Relaxed structures: Ce2O3

Biaxial strain was applied to Ce2O3 in the (11-20) plane. Positive strain is tensile. The atoms and the rest of the lattice relaxed, so that the only stress is the imposed one.

Ce2O3 (P-3m1), spin-polarized, relaxed in PBEsol (VASP):
{"group": "P-3m1", "cell": {"a": 3.789, "c": 5.933}, "sites": [["Ce", "2d", "1/3", "2/3", 0.2437], ["O", "1a", 0, 0, 0], ["O", "2d", "1/3", "2/3", 0.6419]]}

Ce2O3 (P-3m1), -1.5% biaxial strain in the (11-20) plane, spin-polarized, relaxed in PBEsol (VASP):
{"group": "C2/m", "cell": {"a": 6.464, "b": 3.845, "c": 5.844, "beta": 90.0}, "sites": [["Ce", "4i", 0.1692, 0.5, 0.7578], ["O", "2a", 0, 0, 0], ["O", "4i", 0.1688, 0.5, 0.3571]]}

Ce2O3 (P-3m1), -3% biaxial strain in the (11-20) plane, spin-polarized, relaxed in PBEsol (VASP):
{"group": "C2/m", "cell": {"a": 6.365, "b": 3.904, "c": 5.755, "beta": 90.0}, "sites": [["Ce", "4i", 0.1715, 0.5, 0.7592], ["O", "2a", 0, 0, 0], ["O", "4i", 0.1713, 0.5, 0.3558]]}

Ce2O3 (P-3m1), -4.5% biaxial strain in the (11-20) plane, spin-polarized, relaxed in PBEsol (VASP):
{"group": "C2/m", "cell": {"a": 6.267, "b": 3.966, "c": 5.666, "beta": 90.0}, "sites": [["Ce", "4i", 0.1736, 0.5, 0.7605], ["O", "2a", 0, 0, 0], ["O", "4i", 0.174, 0.5, 0.3543]]}

Ce2O3 (P-3m1), -4.5% biaxial strain in the (11-20) plane, other dimensions held, spin-polarized, relaxed in PBEsol (VASP):
{"group": "C2/m", "cell": {"a": 6.267, "b": 3.789, "c": 5.666, "beta": 90.0}, "sites": [["Ce", "4i", 0.1692, 0.5, 0.7632], ["O", "2a", 0, 0, 0], ["O", "4i", 0.1715, 0.5, 0.3583]]}
